Relaxed structures: PtAl

Hydrostatic pressure was applied to PtAl. The atoms and the lattice relaxed at each pressure.

PtAl (P213), relaxed in rSCAN (VASP):
{"group": "P2_13", "cell": {"a": 4.878}, "sites": [["Al", "4a", 0.156, 0.344, 0.656], ["Pt", "4a", 0.1552, 0.1552, 0.1552]]}

PtAl (P213), relaxed in vdW-DF-C09 (SIESTA):
{"group": "P2_13", "cell": {"a": 4.897}, "sites": [["Al", "4a", 0.1561, 0.3439, 0.6561], ["Pt", "4a", 0.1547, 0.1547, 0.1547]]}

PtAl (P213), at 3 GPa, relaxed in r2SCAN (VASP):
{"group": "P2_13", "cell": {"a": 4.855}, "sites": [["Al", "4a", 0.1557, 0.3443, 0.6557], ["Pt", "4a", 0.155, 0.155, 0.155]]}

PtAl (P213), at 6 GPa, relaxed in r2SCAN (VASP):
{"group": "P2_13", "cell": {"a": 4.833}, "sites": [["Al", "4a", 0.1555, 0.3445, 0.6555], ["Pt", "4a", 0.155, 0.155, 0.155]]}

PtAl (P213), at 9 GPa, relaxed in r2SCAN (VASP):
{"group": "P2_13", "cell": {"a": 4.813}, "sites": [["Al", "4a", 0.1554, 0.3446, 0.6554], ["Pt", "4a", 0.155, 0.155, 0.155]]}

PtAl (P213), at 12 GPa, relaxed in r2SCAN (VASP):
{"group": "P2_13", "cell": {"a": 4.794}, "sites": [["Al", "4a", 0.1553, 0.3447, 0.6553], ["Pt", "4a", 0.155, 0.155, 0.155]]}

PtAl (P213), at 12 GPa, relaxed in PBE (GPAW):
{"group": "P2_13", "cell": {"a": 4.828}, "sites": [["Al", "4a", 0.1553, 0.3447, 0.6553], ["Pt", "4a", 0.1543, 0.1543, 0.1543]]}

PtAl (P213), at 12 GPa, relaxed in rSCAN (VASP):
{"group": "P2_13", "cell": {"a": 4.793}, "sites": [["Al", "4a", 0.1554, 0.3446, 0.6554], ["Pt", "4a", 0.155, 0.155, 0.155]]}

PtAl (P213), at 12 GPa, relaxed in vdW-DF-C09 (SIESTA):
{"group": "P2_13", "cell": {"a": 4.808}, "sites": [["Al", "4a", 0.1555, 0.3445, 0.6555], ["Pt", "4a", 0.1546, 0.1546, 0.1546]]}
